Relaxed structures: Y5LiIn4

A uniaxial stress strained Y5LiIn4 along [100]. Positive strain is tensile. The atoms and the rest of the lattice relaxed, so that the only stress is the imposed one.

Y5LiIn4 (P4/mmm), +0.8% uniaxial strain along [100], relaxed in r2SCAN (VASP):
{"group": "Pmmm", "cell": {"a": 3.655, "b": 3.673, "c": 19.582}, "sites": [["In", "2t", 0.5, 0.5, 0.1023], ["In", "2t", 0.5, 0.5, 0.3074], ["Li", "1h", 0.5, 0.5, 0.5], ["Y", "1a", 0, 0, 0], ["Y", "2q", 0, 0, 0.2036], ["Y", "2q", 0, 0, 0.4038]]}

Y5LiIn4 (P4/mmm), +1.6% uniaxial strain along [100], relaxed in r2SCAN (VASP):
{"group": "Pmmm", "cell": {"a": 3.702, "b": 3.716, "c": 19.11}, "sites": [["In", "2t", 0.5, 0.5, 0.1014], ["In", "2t", 0.5, 0.5, 0.3057], ["Li", "1h", 0.5, 0.5, 0.5], ["Y", "1a", 0, 0, 0], ["Y", "2q", 0, 0, 0.202], ["Y", "2q", 0, 0, 0.4023]]}

Y5LiIn4 (P4/mmm), +2.4% uniaxial strain along [100], relaxed in r2SCAN (VASP):
{"group": "Pmmm", "cell": {"a": 3.722, "b": 3.731, "c": 18.965}, "sites": [["In", "2t", 0.5, 0.5, 0.1011], ["In", "2t", 0.5, 0.5, 0.3051], ["Li", "1h", 0.5, 0.5, 0.5], ["Y", "1a", 0, 0, 0], ["Y", "2q", 0, 0, 0.2014], ["Y", "2q", 0, 0, 0.4019]]}

Y5LiIn4 (P4/mmm), +2.4% uniaxial strain along [100], relaxed in PBEsol (GPAW):
{"group": "Pmmm", "cell": {"a": 3.644, "b": 3.662, "c": 18.891}, "sites": [["In", "2t", 0.5, 0.5, 0.101], ["In", "2t", 0.5, 0.5, 0.3046], ["Li", "1h", 0.5, 0.5, 0.5], ["Y", "1a", 0, 0, 0], ["Y", "2q", 0, 0, 0.2011], ["Y", "2q", 0, 0, 0.4011]]}

Y5LiIn4 (P4/mmm), +2.4% uniaxial strain along [100], other dimensions held, relaxed in r2SCAN (VASP):
{"group": "Pmmm", "cell": {"a": 3.644, "b": 3.731, "c": 19.757}, "sites": [["In", "2t", 0.5, 0.5, 0.1022], ["In", "2t", 0.5, 0.5, 0.3068], ["Li", "1h", 0.5, 0.5, 0.5], ["Y", "1a", 0, 0, 0], ["Y", "2q", 0, 0, 0.2031], ["Y", "2q", 0, 0, 0.4026]]}

Y5LiIn4 (P4/mmm), +2.4% uniaxial strain along [100], other dimensions held, relaxed in PBEsol (GPAW):
{"group": "Pmmm", "cell": {"a": 3.576, "b": 3.662, "c": 19.637}, "sites": [["In", "2t", 0.5, 0.5, 0.1017], ["In", "2t", 0.5, 0.5, 0.3055], ["Li", "1h", 0.5, 0.5, 0.5], ["Y", "1a", 0, 0, 0], ["Y", "2q", 0, 0, 0.2023], ["Y", "2q", 0, 0, 0.4011]]}
